Relaxed structures: ZrTiN2

In ZrTiN2, one Zr atom in 7 was replaced by Nb or Hf. All runs used one cell of 28 atoms, in which the atoms and the lattice relaxed.

Nb substituting for Zr in ZrTiN2 (R-3m), 1 in 7, relaxed in LDA (Quantum ESPRESSO):
{"group": "R-3", "cell": {"a": 8.123, "c": 15.078}, "sites": [["N", "6c", 0, 0, 0.2447], ["N", "18f", 0.0469, 0.8105, 0.91], ["N", "18f", 0.0483, 0.8104, 0.4224], ["Nb", "3a", 0, 0, 0], ["Ti", "3b", 0, 0, 0.5], ["Ti", "18f", 0.0491, 0.8132, 0.1653], ["Zr", "18f", 0.0504, 0.8086, 0.6671]]}

Hf substituting for Zr in ZrTiN2 (R-3m), 1 in 7, relaxed in LDA (Quantum ESPRESSO):
{"group": "R-3", "cell": {"a": 8.161, "c": 15.033}, "sites": [["Hf", "3b", 0, 0, 0.5], ["N", "6c", 0, 0, 0.2561], ["N", "18f", 0.0471, 0.2351, 0.4118], ["N", "18f", 0.0475, 0.2383, 0.9228], ["Ti", "3a", 0, 0, 0], ["Ti", "18f", 0.0471, 0.2383, 0.667], ["Zr", "18f", 0.0472, 0.2374, 0.1665]]}
